Relaxed structures: CaNiGa6

In CaNiGa6, one Ga atom in 24 (5-fold site) was replaced by Zn or Cd. All runs used one cell of 32 atoms, in which the atoms and the lattice relaxed.

CaNiGa6 (P4/mmm), relaxed in r2SCAN:
{"group": "P4/mmm", "cell": {"a": 4.187, "c": 8.052}, "sites": [["Ca", "1a", 0, 0, 0], ["Ga", "2h", 0.5, 0.5, 0.1499], ["Ga", "4i", 0, 0.5, 0.3372], ["Ni", "1b", 0, 0, 0.5]]}

Zn substituting for Ga (5-fold site) in CaNiGa6 (P4/mmm), 1 in 24, relaxed in r2SCAN:
{"group": "I4mm", "cell": {"a": 8.344, "c": 16.153}, "sites": [["Ca", "8c", 0.2494, 0.2494, 0.2504], ["Ga", "2a", 0, 0, 0.1771], ["Ga", "2a", 0, 0, 0.6751], ["Ga", "2a", 0, 0, 0.8248], ["Ga", "4b", 0, 0.5, 0.1752], ["Ga", "4b", 0, 0.5, 0.3256], ["Ga", "8d", 0, 0.2452, 0.4175], ["Ga", "8d", 0, 0.2484, 0.0817], ["Ga", "8d", 0, 0.2502, 0.9186], ["Ga", "8d", 0, 0.2505, 0.581], ["Ni", "8c", 0.25, 0.25, 0], ["Zn", "2a", 0, 0, 0.3245]]}

Zn substituting for Ga (5-fold site) in CaNiGa6 (P4/mmm), 1 in 24, relaxed in PBEsol:
{"group": "I4mm", "cell": {"a": 8.291, "c": 16.166}, "sites": [["Ca", "8c", 0.2494, 0.2494, 0.2505], ["Ga", "2a", 0, 0, 0.1778], ["Ga", "2a", 0, 0, 0.6755], ["Ga", "2a", 0, 0, 0.8244], ["Ga", "4b", 0, 0.5, 0.1757], ["Ga", "4b", 0, 0.5, 0.325], ["Ga", "8d", 0, 0.2454, 0.4173], ["Ga", "8d", 0, 0.2482, 0.0819], ["Ga", "8d", 0, 0.2503, 0.9186], ["Ga", "8d", 0, 0.2506, 0.581], ["Ni", "8c", 0.25, 0.25, 0.9999], ["Zn", "2a", 0, 0, 0.3242]]}

Cd substituting for Ga (5-fold site) in CaNiGa6 (P4/mmm), 1 in 24, relaxed in r2SCAN:
{"group": "I4mm", "cell": {"a": 8.379, "c": 16.288}, "sites": [["Ca", "8c", 0.2482, 0.2482, 0.7473], ["Cd", "2a", 0, 0, 0.3238], ["Ga", "2a", 0, 0, 0.1699], ["Ga", "2a", 0, 0, 0.6757], ["Ga", "2a", 0, 0, 0.8253], ["Ga", "4b", 0, 0.5, 0.1754], ["Ga", "4b", 0, 0.5, 0.325], ["Ga", "8d", 0, 0.2504, 0.5822], ["Ga", "8d", 0, 0.2504, 0.9187], ["Ga", "8d", 0, 0.2513, 0.0805], ["Ga", "8d", 0, 0.2553, 0.4215], ["Ni", "8c", 0.2498, 0.2498, 0.0009]]}

Cd substituting for Ga (5-fold site) in CaNiGa6 (P4/mmm), 1 in 24, relaxed in PBEsol:
{"group": "I4mm", "cell": {"a": 8.319, "c": 16.325}, "sites": [["Ca", "8c", 0.2481, 0.2481, 0.7471], ["Cd", "2a", 0, 0, 0.3232], ["Ga", "2a", 0, 0, 0.1708], ["Ga", "2a", 0, 0, 0.6762], ["Ga", "2a", 0, 0, 0.8248], ["Ga", "4b", 0, 0.5, 0.1759], ["Ga", "4b", 0, 0.5, 0.3246], ["Ga", "8d", 0, 0.25, 0.9187], ["Ga", "8d", 0, 0.2502, 0.5822], ["Ga", "8d", 0, 0.2511, 0.0808], ["Ga", "8d", 0, 0.2546, 0.4213], ["Ni", "8c", 0.2498, 0.2498, 0.001]]}
